Magnetic moments of Mn2Os5Si4 (Pbam)

The starting structure is that of Sc2Os5B4 (Pbam), with Sc replaced by Mn, and B replaced by Si.

VASP relaxed the atoms and the lattice in PBE, with PBE PAW potentials (Si, Mn_pv, Os), a 520 eV cutoff, Gaussian smearing of 0.1 eV and 3×3×7 k-points along the computed cell's own vectors. The spins are collinear and spin–orbit coupling is left out, so no moment has an orbital part. An atom's moment is the part within a sphere round it, so the atoms' moments needn't add up to the cell's. In a test, such moments on V to Ni lay typically 0.2 to 0.4 μB from measured ordered moments. In a test, a search of spin orders like the one below ended with antiparallel spins for three in four known antiferromagnets, and with parallel ones for seven in eight ferromagnets.

Computing times, on virtual CPUs of a shared server
Method | k-points | Work | Runs | Total CPU time
PBE (VASP) | 3×3×7 | 1 cell of 22 atoms, relaxed | 7 | 2.9 h
A total includes any relaxation, mostly from another method's geometry, and further runs for band edges, spin states, other properties or references, whose cells and meshes can differ.

The atoms moved far, or the cell changed much in shape, as it relaxed. So its bonds may not be those of the starting structure. The PBE formation energy is against the pure elements, each relaxed by the same method, and has no fitted corrections. In a test on known compounds, such values lay typically 0.05 eV per atom from measured enthalpies, and over 0.18 in one case of ten. It doesn't show whether the crystal is stable against other compounds.

Property | Method and value
Net spin moment of the 22-atom cell | PBE gives 0.00 μB
Formation energy | PBE gives −0.062 eV/atom
Volume | PBE gives 13.93 Å³ per atom

In PBE the state given has antiparallel spins that cancel, and no gap or one of under 0.1 eV. Its spins started with sizes of 4 μB on Mn. The crystal was first relaxed from a start with parallel spins, and two other patterns of signs were then tried at that geometry. The lower lay 92 meV per atom of Mn below the first state, so it was relaxed in its turn and is the one given. The first had parallel spins, with a net moment of 13.65 μB for this cell. An order that wasn't tried may lie lower. The relaxation kept the symmetry of the atoms and their starting spins. Any distortions of under 0.02 Å were then averaged out.

The crystal is orthorhombic (Pbam). Its 22-atom cell in extended XYZ format, in Å:
22
Lattice="8.2719 0 0 0 9.9331 0 0 0 3.7309" pbc="T T T"
Si 5.445 0.898 1.865
Si 2.827 9.035 1.865
Si 4.834 3.973 1.865
Si 3.438 5.96 1.865
Si 1.309 4.068 1.865
Si 6.963 5.865 1.865
Si 0.698 0.993 1.865
Si 7.574 8.94 1.865
Mn 7.235 2.953 1.865
Mn 1.037 6.98 1.865
Mn 3.099 2.014 1.865
Mn 5.173 7.919 1.865
Os 7.014 0.558 0
Os 1.258 9.376 0
Os 2.878 4.409 0
Os 5.394 5.524 0
Os 5.147 2.602 0
Os 3.125 7.331 0
Os 1.011 2.364 0
Os 7.261 7.569 0
Os 4.136 0 0
Os 0 4.967 0

Spin moments in μB, in the same order of atoms:
PBE: 0.00 0.00 0.00 0.00 0.00 0.00 0.00 0.00 3.30 −3.30 −3.30 3.30 0.04 −0.04 −0.04 0.04 −0.04 0.04 0.04 −0.04 0.00 0.00